Crystal record: V3CN2 (C2/m)

V3CN2 was built from Ti3CN2 (C2/m; itself made from TiN by substitution) by replacing Ti by V.

The DFT code relaxed the cell in r2SCAN, with the DFT code's soft PAW datasets, plane waves to 500 eV, Gaussian smearing of 0.1 eV. A copy was also relaxed with PBEsol and the machine-learned potential PET-OMat-S.

Computing times, on virtual CPUs of a shared Intel Xeon (Granite Rapids) server
Method | k-points | One run
r2SCAN | 8×8×5 | 2.3 min on 2 CPUs
PBEsol | 8×8×5 | 75 s on 2 CPUs
PET-OMat-S | n/a | under 1 s on 1 CPU
One run is the wall time to compute the 12-atom cell from scratch, at fixed geometry with those k-points, plus any analysis of its bands, orbitals and charges, which differs between methods.

The formation energy's elemental references include diamond-cubic C. The density of states is a broadened average over interpolated bands, and can be 20% or more from the value at the Fermi level itself.

data_V3CN2
_symmetry_space_group_name_H-M 'C2/m'
_symmetry_Int_Tables_number 12
_cell_length_a 9.233
_cell_length_b 4.103
_cell_length_c 5.83
_cell_angle_alpha 90
_cell_angle_beta 108.67
_cell_angle_gamma 90
loop_
_atom_site_label
_atom_site_fract_x
_atom_site_fract_y
_atom_site_fract_z
C1 0.3362 0 0.1666
N1 0 0 0.5
N2 0.3317 0 0.6654
N3 0 0 0
V1 0.1748 0 0.3266
V2 0 0.5 0
V3 0.831 0 0.1573
V4 0 0.5 0.5

Formation energy (eV/atom): r2SCAN gives −0.975, PBEsol gives −0.965, PET-OMat-S gives −0.853
Volume per atom (Å³): r2SCAN gives 8.72, PBEsol gives 8.54, PET-OMat-S gives 8.86
Bulk modulus (GPa): PET-OMat-S gives 294
Density of states within 0.4 eV of E_F (states/eV per atom): r2SCAN gives 0.72, PBEsol gives 0.72

It has no band gap in r2SCAN, and the states at the Fermi level are mainly V d. The tight-binding model GFN1-xTB disagrees on the bulk modulus, giving 189 GPa.

At 0 K, PET-OMat-S finds it unstable, with imaginary vibration at the zone centre (down to 90i cm⁻¹).